SrNiCuSi (P63mc)

The starting structure is a calculated one from the Open Quantum Materials Database.

We optimised the atoms and lattice with plane-wave r2SCAN in our DFT code, keeping the symmetry. We then ran the hybrid HSE06 (our DFT code) on the result. For comparison we relaxed it with PBEsol (our DFT code).

Computing times, on virtual CPUs of a shared AMD EPYC server
Method | k-points | One run
r2SCAN (our DFT code) | 10×10×4 | 76 s on 1 CPU
PBEsol (our DFT code) | 10×10×4 | 53 s on 1 CPU
MGGAC (VASP) | 10×10×4 | not given
revTPSS (VASP) | 10×10×4 | not given
HSE06 (our DFT code) | 8×8×3 | 92 s on 4 CPUs
PBEsol+DMFT (w2dynamics) | 12×12×4 | not given
One run is the wall time to compute the 8-atom cell from scratch, at fixed geometry with those k-points, plus any analysis of its bands, orbitals and charges, which differs between methods. DMFT's k-points and times are for primitive cells, which can have fewer atoms, and one run covers its bands and all the iterations of its loop.

The properties listed below are for a state with no moment on Ni. The resistivity is only the part that phonons cause in a perfect, ordered crystal, by the Boltzmann equation with harmonic phonons and no thermal expansion. In tests, half of 74 compounds measured 1.1 to 2 times r2SCAN's value, or 1.2 to 2.1 times PBEsol's, in part from their defects. A quarter measured more, carbides often several times as much, and a few about a third less than was computed. The mean over directions is the inverse of the mean conductivity, and is near a polycrystal's value. HSE06 tends to make a metal's bands too wide and its moments too large, so a GGA is often nearer to measurement. The density of states is a broadened average over interpolated bands, and can be 20% or more from the value at the Fermi level itself.

data_SrNiCuSi
_symmetry_space_group_name_H-M 'P63mc'
_symmetry_Int_Tables_number 186
_cell_length_a 4.063
_cell_length_b 4.063
_cell_length_c 10.557
_cell_angle_alpha 90
_cell_angle_beta 90
_cell_angle_gamma 120
loop_
_atom_site_label
_atom_site_fract_x
_atom_site_fract_y
_atom_site_fract_z
Si1 0 0 0.263
Ni1 0.3333 0.6667 0.2831
Cu1 0.6667 0.3333 0.2164
Sr1 0.3333 0.6667 0

Property | Method and value
Formation energy (eV/atom) | r2SCAN gives −0.412, PBEsol gives −0.416
Volume per atom (Å³) | r2SCAN gives 18.87, PBEsol gives 18.49
Resistivity from phonons at 300 K (mean over directions), in μΩ cm | r2SCAN gives 11.8, PBEsol gives 12.4
Bulk modulus (GPa) | PBEsol gives 79
Density of states at E_F (states/eV per atom) | r2SCAN gives 0.42, HSE06 gives 0.32, PBEsol gives 0.46

It has no band gap in r2SCAN. It has none in HSE06 either. Dynamical mean-field theory (PBEsol+DMFT in w2dynamics; U = 8.5 eV and J = 0.93 eV on Ni d) describes the paramagnet at 600 K. Such results depend on U and J. The paramagnet is a Fermi liquid. It has a mass enhancement of 1.1 and no large unscreened d moment.

At 0 K, r2SCAN finds no imaginary vibration in a supercell of 256 atoms.